Relaxed structures: CaMg2Sb2

In CaMg2Sb2, a fraction x of the Ca atoms was replaced by Sr. Every composition used one cell of 10 atoms with 2 of these sites, and the atoms and the lattice relaxed.

CaMg2Sb2 (C2/m), relaxed in revTPSS (VASP):
{"group": "C2/m", "cell": {"a": 8.078, "b": 4.672, "c": 7.533, "beta": 90.02}, "sites": [["Ca", "2a", 0, 0, 0], ["Mg", "4i", 0.1668, 0.5, 0.6313], ["Sb", "4i", 0.1667, 0.5, 0.2438]]}

CaMg2Sb2 (C2/m), relaxed in AM05 (SIESTA):
{"group": "C2/m", "cell": {"a": 8.082, "b": 4.674, "c": 7.476, "beta": 90.0}, "sites": [["Ca", "2a", 0, 0, 0], ["Mg", "4i", 0.1667, 0.5, 0.6313], ["Sb", "4i", 0.1667, 0.5, 0.24]]}

SrCaMg4Sb4 (C2/m), relaxed in LDA (GPAW):
{"group": "C2/m", "cell": {"a": 17.007, "b": 4.62, "c": 7.98, "beta": 117.97}, "sites": [["Ca", "2d", 0, 0.5, 0.5], ["Mg", "4i", 0.1841, 0.5, 0.3504], ["Mg", "4i", 0.1856, 0, 0.853], ["Sb", "4i", 0.1239, 0, 0.4613], ["Sb", "4i", 0.124, 0.5, 0.9529], ["Sr", "2a", 0, 0, 0]]}

SrCaMg4Sb4 (C2/m), relaxed in revTPSS (VASP):
{"group": "C2/m", "cell": {"a": 17.385, "b": 4.705, "c": 8.13, "beta": 117.87}, "sites": [["Ca", "2d", 0, 0.5, 0.5], ["Mg", "4i", 0.1846, 0.5, 0.3508], ["Mg", "4i", 0.1859, 0, 0.8533], ["Sb", "4i", 0.125, 0, 0.4622], ["Sb", "4i", 0.1251, 0.5, 0.9543], ["Sr", "2a", 0, 0, 0]]}

SrCaMg4Sb4 (C2/m), relaxed in AM05 (SIESTA):
{"group": "C2/m", "cell": {"a": 17.297, "b": 4.708, "c": 8.135, "beta": 118.05}, "sites": [["Ca", "2d", 0, 0.5, 0.5], ["Mg", "4i", 0.1846, 0.5, 0.3512], ["Mg", "4i", 0.1859, 0, 0.8531], ["Sb", "4i", 0.1232, 0, 0.4605], ["Sb", "4i", 0.1234, 0.5, 0.9525], ["Sr", "2a", 0, 0, 0]]}

SrMg2Sb2 (C2/m), relaxed in LDA (GPAW):
{"group": "C2/m", "cell": {"a": 8.033, "b": 4.646, "c": 7.655, "beta": 90.03}, "sites": [["Mg", "4i", 0.1668, 0.5, 0.6287], ["Sb", "4i", 0.1667, 0.5, 0.2541], ["Sr", "2a", 0, 0, 0]]}

SrMg2Sb2 (C2/m), relaxed in revTPSS (VASP):
{"group": "C2/m", "cell": {"a": 8.184, "b": 4.732, "c": 7.827, "beta": 90.02}, "sites": [["Mg", "4i", 0.1668, 0.5, 0.6281], ["Sb", "4i", 0.1667, 0.5, 0.256], ["Sr", "2a", 0, 0, 0]]}

SrMg2Sb2 (C2/m), relaxed in AM05 (SIESTA):
{"group": "C2/m", "cell": {"a": 8.188, "b": 4.734, "c": 7.774, "beta": 90.01}, "sites": [["Mg", "4i", 0.1667, 0.5, 0.6279], ["Sb", "4i", 0.1668, 0.5, 0.2526], ["Sr", "2a", 0, 0, 0]]}
